Computed properties of CdGeSe2 (P-6m2)

This crystal was built from CdSnS2 (P-6m2; itself made from InSe by substitution) by replacing S by Se, then replacing Sn by Ge.

Our DFT code relaxed the cell in r2SCAN+rVV10, with our DFT code's soft PAW datasets, plane waves to 500 eV, Gaussian smearing of 0.1 eV. A copy was also relaxed with rVV10 (our DFT code).

Computing times, on virtual CPUs of a shared Intel Xeon (Granite Rapids) server
Method | k-points | One run
r2SCAN+rVV10 (our DFT code) | 9×9×2 | 2.8 min on 1 CPU
r2SCAN+rVV10 (VASP) | 9×9×2 | not given
rVV10 (our DFT code) | 9×9×2 | 1.9 min on 1 CPU
revTPSS (VASP) | 9×9×2 | not given
HSE06 (VASP) | 5×5×1 | not given
One run is the wall time to compute the 8-atom cell from scratch, at fixed geometry with those k-points, plus any analysis of its bands, orbitals and charges, which differs between methods.

A machine-learned potential finds that this structure, once disturbed, distorts and gains at least 116 meV per atom. The density of states is a broadened average over interpolated bands, and can be 20% or more from the value at the Fermi level itself.

Formation energy (eV/atom): r2SCAN+rVV10 gives −0.169, rVV10 gives −0.175
Volume per atom (Å³): r2SCAN+rVV10 gives 30.75, rVV10 gives 31.54
Density of states at E_F (states/eV per atom): r2SCAN+rVV10 gives 0.29, rVV10 gives 0.50

It has no band gap in r2SCAN+rVV10, and the states at the Fermi level are mainly Se p. With 12×12×3 k-points in place of 9×9×2, r2SCAN+rVV10 gives a density of states at E_F of 0.36 states/eV per atom.

data_CdGeSe2
_symmetry_space_group_name_H-M 'P-6m2'
_symmetry_Int_Tables_number 187
_cell_length_a 4.11
_cell_length_b 4.11
_cell_length_c 16.81
_cell_angle_alpha 90
_cell_angle_beta 90
_cell_angle_gamma 120
loop_
_atom_site_label
_atom_site_fract_x
_atom_site_fract_y
_atom_site_fract_z
Se1 0.6667 0.3333 0.3881
Se2 0 0 0.164
Cd1 0 0 0.3343
Ge1 0.6667 0.3333 0.0941